Computed properties of Sr2ZrGeS6 (P-3m1)

This crystal was built from Sr2ZrTiS6 (P-3m1; itself made from BaTiS3 by substitution) by replacing Ti by Ge.

How was it computed?
The geometry is from PBE (GPAW, 550 eV cutoff) under symmetry constraints. Values from the machine-learned potential SevenNet-0 follow a separate relaxation.

Computing times, on virtual CPUs of a shared server
Method | k-points | One run
PBE (GPAW) | 6×6×6 | 3.8 min on 4 CPUs
SevenNet-0 | n/a | under 1 s on 1 CPU
One run is the wall time to compute the 10-atom cell from scratch, at fixed geometry with those k-points, plus any analysis of its bands, orbitals and charges, which differs between methods.

A machine-learned potential finds that this structure, once disturbed, distorts and gains at least 63 meV per atom. The formation energy's elemental references include the S8 molecule.

Where are the atoms?
The crystal is trigonal (P-3m1). Its primitive cell in POSCAR format:
Sr2ZrGeS6
1.0
6.7702 0 0
-3.3851 5.8632 0
0 0 6.0013
S Ge Sr Zr
6 1 2 1
Direct
0.8307 0.1693 0.7679
0.6615 0.8307 0.2321
0.1693 0.3385 0.2321
0.8307 0.6615 0.7679
0.1693 0.8307 0.2321
0.3385 0.1693 0.7679
0 0 0
0.3333 0.6667 0.8224
0.6667 0.3333 0.1776
0 0 0.5

Zr has 2 Ge at 3.00 and 6 S at 2.55 Å.

What does the calculation predict?
Property | Method and value
Band gap (eV) | PBE gives 0.15
Formation energy (eV/atom) | PBE gives −1.289, SevenNet-0 gives −1.307
Volume per atom (Å³) | PBE gives 23.82, SevenNet-0 gives 24.18

The PBE gap is so narrow that the bands may be crossed or inverted.

What is known of its stability?
At 0 K, SevenNet-0 finds it unstable against strain.